Crystal record: Co3Ag (Pmmm)

This crystal was built from Co3Pd (Pmmm; itself made from Co by substitution) by replacing Pd by Ag.

The geometry is from PBEsol (VASP, 500 eV cutoff) under symmetry constraints. Single-point runs followed with r2SCAN (VASP). Values from the machine-learned potential MACE-MPA-0 follow a separate relaxation.

Computing times, on virtual CPUs of a shared server
Method | k-points | One run
PBEsol (VASP) | 14×10×7 | 2.9 min on 4 CPUs
r2SCAN (VASP) | 14×10×7 | 18 min on 4 CPUs
MACE-MPA-0 | n/a | under 1 s on 1 CPU
One run is the wall time to compute the 4-atom cell from scratch, at fixed geometry with those k-points, plus any analysis of its bands, orbitals and charges, which differs between methods.

The density of states is a broadened average over interpolated bands, and can be 20% or more from the value at the Fermi level itself. The Fermi velocity is from interpolated bands, which at times puts it 10 to 20% too low. The spins were started parallel, and another order may lie lower.

Formation energy (eV/atom): PBEsol gives 0.279, MACE-MPA-0 gives 0.276
Spin moment per atom (μB): PBEsol gives 1.24, r2SCAN gives 1.41
Volume per atom (Å³): PBEsol gives 12.07, MACE-MPA-0 gives 12.92
Bulk modulus (GPa): MACE-MPA-0 gives 147
Density of states at E_F (states/eV per atom): PBEsol gives 1.12, r2SCAN gives 0.89
Mean Fermi velocity (10⁵ m/s): PBEsol gives 2.7, r2SCAN gives 3.5

It has no band gap in PBEsol, and the states at the Fermi level are mainly Co d.

At 0 K, MACE-MPA-0 finds no imaginary vibration in a supercell of 32 atoms. In PBEsol it is unstable against its elements.

data_Co3Ag
_symmetry_space_group_name_H-M 'Pmmm'
_symmetry_Int_Tables_number 47
_cell_length_a 2.598
_cell_length_b 3.462
_cell_length_c 5.367
_cell_angle_alpha 90
_cell_angle_beta 90
_cell_angle_gamma 90
loop_
_atom_site_label
_atom_site_fract_x
_atom_site_fract_y
_atom_site_fract_z
Co1 0 0 0.2876
Co2 0.5 0.5 0.5
Ag1 0.5 0.5 0